Relaxed structures: YMnSi

Films of YMnSi with (100) faces were cut to different thicknesses. Each has the bulk's composition, and bare surfaces. Indices refer to the conventional cell of the ordered crystal (P4/nmm). The in-plane lattice was held at the bulk's, and all atoms relaxed.

The (100) surface of YMnSi (P4/nmm), 3.9 Å film, spin-polarized, relaxed in PBEsol:
6
Lattice="3.8757 0 0 0 7.0825 0 0 0 14.9378" pbc="T T F"
Y 1.938 4.686 6.45
Si 1.938 1.579 6.64
Mn 0 0.229 6.751
Mn 1.938 6.853 8.187
Si 0 5.503 8.298
Y 0 2.396 8.488

The (100) surface of YMnSi (P4/nmm), 5.8 Å film, spin-polarized, relaxed in PBEsol:
9
Lattice="3.8757 0 0 0 7.0825 0 0 0 16.8757" pbc="T T F"
Y 1.938 4.84 6.449
Si 1.938 1.394 6.587
Mn 0 0.081 6.918
Y 0 2.479 8.438
Si 0 5.376 8.438
Mn 1.938 6.921 8.438
Mn 0 0.081 9.958
Si 1.938 1.394 10.289
Y 1.938 4.84 10.427

The (100) surface of YMnSi (P4/nmm), 7.8 Å film, spin-polarized, relaxed in PBEsol:
12
Lattice="3.8757 0 0 0 7.0825 0 0 0 18.8135" pbc="T T F"
Y 1.938 5.103 6.466
Si 1.938 1.158 6.556
Mn 0 7.062 6.953
Y 0 2.476 8.241
Si 0 5.418 8.596
Mn 1.938 6.982 8.678
Mn 0 0.1 10.136
Si 1.938 1.664 10.217
Y 1.938 4.606 10.573
Mn 1.938 0.021 11.861
Y 0 1.979 12.347
Si 0 5.925 12.258

The (100) surface of YMnSi (P4/nmm), 9.7 Å film, spin-polarized, relaxed in PBEsol:
15
Lattice="3.8757 0 0 0 7.0825 0 0 0 20.7514" pbc="T T F"
Si 1.938 1.268 6.538
Y 1.938 5.032 6.486
Mn 0 0.052 6.848
Y 0 2.396 8.375
Si 0 5.538 8.552
Mn 1.938 6.997 8.61
Mn 0 0.01 10.376
Si 1.938 1.508 10.376
Y 1.938 4.566 10.376
Mn 1.938 6.997 12.141
Si 0 5.538 12.199
Y 0 2.396 12.376
Mn 0 0.052 13.903
Si 1.938 1.268 14.213
Y 1.938 5.032 14.266
